Relaxed structures: In2Ga2Se3Te

One point defect at a time was put into In2Ga2Se3Te: In-on-Ga antisite (next to 1 In and 3 Se); Se vacancy (site 1 of 3). The perfect cell has 32 atoms. Its lattice was held, and the atoms relaxed.

A neutral In-on-Ga antisite (next to 1 In and 3 Se) in In2Ga2Se3Te (P3m1), 32-atom cell, relaxed in PBE+D3(BJ) (GPAW):
{"group": "P3m1", "cell": {"a": 7.95, "c": 16.372}, "sites": [["Ga", "1b", "1/3", "2/3", 0.4245], ["Ga", "3d", 0.3317, 0.1658, 0.4242], ["Ga", "3d", 0.5019, 0.0039, 0.9119], ["In", "1a", 0, 0, 0.0824], ["In", "1a", 0, 0, 0.9142], ["In", "1b", "1/3", "2/3", 0.584], ["In", "3d", 0.3315, 0.1657, 0.5833], ["In", "3d", 0.5011, 0.0021, 0.0723], ["Se", "1b", "1/3", "2/3", 0.1512], ["Se", "1b", "1/3", "2/3", 0.8475], ["Se", "1c", "2/3", "1/3", 0.6617], ["Se", "3d", 0.1667, 0.3334, 0.6644], ["Se", "3d", 0.3395, 0.1697, 0.1565], ["Se", "3d", 0.3465, 0.1732, 0.8414], ["Te", "1c", "2/3", "1/3", 0.3445], ["Te", "3d", 0.167, 0.334, 0.3427]]}

A neutral Se vacancy (site 1 of 3) in In2Ga2Se3Te (P3m1), 32-atom cell, relaxed in PBE+D3(BJ) (GPAW):
{"group": "P3m1", "cell": {"a": 7.95, "c": 16.372}, "sites": [["Ga", "1a", 0, 0, 0.4232], ["Ga", "1c", "2/3", "1/3", 0.9171], ["Ga", "3d", 0.1634, 0.3269, 0.9158], ["Ga", "3d", 0.5007, 0.0014, 0.4208], ["In", "1a", 0, 0, 0.5829], ["In", "1c", "2/3", "1/3", 0.0769], ["In", "3d", 0.1473, 0.2946, 0.0783], ["In", "3d", 0.5008, 0.0016, 0.5806], ["Se", "1a", 0, 0, 0.8434], ["Se", "1b", "1/3", "2/3", 0.6601], ["Se", "3d", 0.0005, 0.5003, 0.851], ["Se", "3d", 0.0048, 0.5024, 0.1527], ["Se", "3d", 0.3347, 0.1674, 0.6622], ["Te", "1b", "1/3", "2/3", 0.341], ["Te", "3d", 0.3307, 0.1654, 0.3393]]}
